Relaxed structures: FeSn2

In FeSn2, one Fe atom in 12 was replaced by As or Pb. All runs used one cell of 36 atoms, in which the atoms and the lattice relaxed.

FeSn2 (Fmmm), spin-polarized, relaxed in r2SCAN:
{"group": "Fmmm", "cell": {"a": 5.322, "b": 9.298, "c": 9.326}, "sites": [["Fe", "8f", 0.25, 0.25, 0.25], ["Sn", "8h", 0, 0.1621, 0], ["Sn", "8i", 0, 0, 0.339]]}

As substituting for Fe in FeSn2 (Fmmm), 1 in 12, spin-polarized, relaxed in r2SCAN:
{"group": "C222", "cell": {"a": 9.496, "b": 15.992, "c": 9.42}, "sites": [["As", "2b", 0, 0.5, 0], ["Fe", "2a", 0, 0, 0], ["Fe", "2c", 0, 0.5, 0.5], ["Fe", "2d", 0, 0, 0.5], ["Fe", "4g", 0, 0.1722, 0], ["Fe", "4g", 0, 0.3376, 0], ["Fe", "4h", 0, 0.1667, 0.5], ["Fe", "4h", 0, 0.331, 0.5], ["Sn", "4k", 0.25, 0.25, 0.5849], ["Sn", "4k", 0.25, 0.25, 0.9096], ["Sn", "8l", 0.0861, 0.0844, 0.7499], ["Sn", "8l", 0.0895, 0.2521, 0.2499], ["Sn", "8l", 0.096, 0.4131, 0.736], ["Sn", "8l", 0.2363, 0.0879, 0.0907], ["Sn", "8l", 0.2491, 0.0829, 0.4117]]}

As substituting for Fe in FeSn2 (Fmmm), 1 in 12, spin-polarized, relaxed in PBEsol:
{"group": "C222", "cell": {"a": 9.197, "b": 15.913, "c": 9.171}, "sites": [["As", "2b", 0, 0.5, 0], ["Fe", "2a", 0, 0, 0], ["Fe", "2c", 0, 0.5, 0.5], ["Fe", "2d", 0, 0, 0.5], ["Fe", "4g", 0, 0.1729, 0], ["Fe", "4g", 0, 0.3398, 0], ["Fe", "4h", 0, 0.1654, 0.5], ["Fe", "4h", 0, 0.327, 0.5], ["Sn", "4k", 0.25, 0.25, 0.5849], ["Sn", "4k", 0.25, 0.25, 0.91], ["Sn", "8l", 0.0867, 0.0838, 0.7497], ["Sn", "8l", 0.088, 0.2509, 0.2498], ["Sn", "8l", 0.092, 0.412, 0.7346], ["Sn", "8l", 0.2355, 0.0884, 0.0896], ["Sn", "8l", 0.25, 0.4167, 0.412]]}

As substituting for Fe in FeSn2 (Fmmm), 1 in 12, spin-polarized, relaxed in HSEsol:
{"group": "C222", "cell": {"a": 9.505, "b": 15.915, "c": 9.391}, "sites": [["As", "2b", 0, 0.5, 0], ["Fe", "2a", 0, 0, 0], ["Fe", "2c", 0, 0.5, 0.5], ["Fe", "2d", 0, 0, 0.5], ["Fe", "4g", 0, 0.1706, 0], ["Fe", "4g", 0, 0.3381, 0], ["Fe", "4h", 0, 0.1672, 0.5], ["Fe", "4h", 0, 0.3325, 0.5], ["Sn", "4k", 0.25, 0.25, 0.5859], ["Sn", "4k", 0.25, 0.25, 0.9116], ["Sn", "8l", 0.0857, 0.0848, 0.7494], ["Sn", "8l", 0.09, 0.2526, 0.2506], ["Sn", "8l", 0.0977, 0.4143, 0.7367], ["Sn", "8l", 0.2369, 0.0866, 0.091], ["Sn", "8l", 0.2487, 0.0834, 0.4134]]}

As substituting for Fe in FeSn2 (Fmmm), 1 in 12, spin-polarized, relaxed in HSE06:
{"group": "C222", "cell": {"a": 9.682, "b": 16.137, "c": 9.546}, "sites": [["As", "2b", 0, 0.5, 0], ["Fe", "2a", 0, 0, 0], ["Fe", "2c", 0, 0.5, 0.5], ["Fe", "2d", 0, 0, 0.5], ["Fe", "4g", 0, 0.1692, 0], ["Fe", "4g", 0, 0.3378, 0], ["Fe", "4h", 0, 0.1674, 0.5], ["Fe", "4h", 0, 0.3332, 0.5], ["Sn", "4k", 0.25, 0.25, 0.5854], ["Sn", "4k", 0.25, 0.25, 0.9104], ["Sn", "8l", 0.0852, 0.0856, 0.7497], ["Sn", "8l", 0.0911, 0.2531, 0.2511], ["Sn", "8l", 0.0994, 0.4145, 0.7362], ["Sn", "8l", 0.2369, 0.0864, 0.0913], ["Sn", "8l", 0.2491, 0.0834, 0.4131]]}

Pb substituting for Fe in FeSn2 (Fmmm), 1 in 12, spin-polarized, relaxed in r2SCAN:
{"group": "C222", "cell": {"a": 9.558, "b": 16.154, "c": 9.463}, "sites": [["Fe", "2a", 0, 0, 0], ["Fe", "2c", 0, 0.5, 0.5], ["Fe", "2d", 0, 0, 0.5], ["Fe", "4g", 0, 0.1696, 0], ["Fe", "4g", 0, 0.328, 0], ["Fe", "4h", 0, 0.166, 0.5], ["Fe", "4h", 0, 0.3291, 0.5], ["Pb", "2b", 0, 0.5, 0], ["Sn", "4k", 0.25, 0.25, 0.5821], ["Sn", "4k", 0.25, 0.25, 0.9083], ["Sn", "8l", 0.0868, 0.0835, 0.7491], ["Sn", "8l", 0.089, 0.2505, 0.2508], ["Sn", "8l", 0.0983, 0.4094, 0.7291], ["Sn", "8l", 0.231, 0.0913, 0.0927], ["Sn", "8l", 0.2491, 0.0823, 0.4112]]}

Pb substituting for Fe in FeSn2 (Fmmm), 1 in 12, spin-polarized, relaxed in PBEsol (doubtful):
{"group": "C222", "cell": {"a": 9.221, "b": 16.127, "c": 9.193}, "sites": [["Fe", "2b", 0, 0.5, 0], ["Fe", "2c", 0, 0.5, 0.5], ["Fe", "2d", 0, 0, 0.5], ["Fe", "4g", 0, 0.1678, 0], ["Fe", "4g", 0, 0.3219, 0], ["Fe", "4h", 0, 0.1803, 0.5], ["Fe", "4h", 0, 0.3374, 0.5], ["Pb", "2a", 0, 0, 0], ["Sn", "4k", 0.25, 0.25, 0.0931], ["Sn", "4k", 0.25, 0.25, 0.418], ["Sn", "8l", 0.0881, 0.2506, 0.7491], ["Sn", "8l", 0.0888, 0.4173, 0.2489], ["Sn", "8l", 0.0908, 0.0918, 0.2762], ["Sn", "8l", 0.2262, 0.408, 0.9102], ["Sn", "8l", 0.2477, 0.0826, 0.5892]]}

Pb substituting for Fe in FeSn2 (Fmmm), 1 in 12, spin-polarized, relaxed in HSEsol:
{"group": "C222", "cell": {"a": 9.581, "b": 16.066, "c": 9.45}, "sites": [["Fe", "2a", 0, 0, 0], ["Fe", "2c", 0, 0.5, 0.5], ["Fe", "2d", 0, 0, 0.5], ["Fe", "4g", 0, 0.1679, 0], ["Fe", "4g", 0, 0.3277, 0], ["Fe", "4h", 0, 0.1669, 0.5], ["Fe", "4h", 0, 0.3316, 0.5], ["Pb", "2b", 0, 0.5, 0], ["Sn", "4k", 0.25, 0.25, 0.5824], ["Sn", "4k", 0.25, 0.25, 0.9082], ["Sn", "8l", 0.0856, 0.0846, 0.7488], ["Sn", "8l", 0.0904, 0.2521, 0.2514], ["Sn", "8l", 0.1011, 0.4112, 0.7297], ["Sn", "8l", 0.2317, 0.0899, 0.0932], ["Sn", "8l", 0.2493, 0.0826, 0.4126]]}

Pb substituting for Fe in FeSn2 (Fmmm), 1 in 12, spin-polarized, relaxed in HSE06:
{"group": "C222", "cell": {"a": 9.75, "b": 16.287, "c": 9.601}, "sites": [["Fe", "2a", 0, 0, 0], ["Fe", "2c", 0, 0.5, 0.5], ["Fe", "2d", 0, 0, 0.5], ["Fe", "4g", 0, 0.167, 0], ["Fe", "4g", 0, 0.3269, 0], ["Fe", "4h", 0, 0.167, 0.5], ["Fe", "4h", 0, 0.3323, 0.5], ["Pb", "2b", 0, 0.5, 0], ["Sn", "4k", 0.25, 0.25, 0.5821], ["Sn", "4k", 0.25, 0.25, 0.9078], ["Sn", "8l", 0.0854, 0.0848, 0.7487], ["Sn", "8l", 0.0911, 0.2521, 0.251], ["Sn", "8l", 0.1023, 0.4112, 0.7294], ["Sn", "8l", 0.2315, 0.0896, 0.0934], ["Sn", "8l", 0.2498, 0.0827, 0.4123]]}
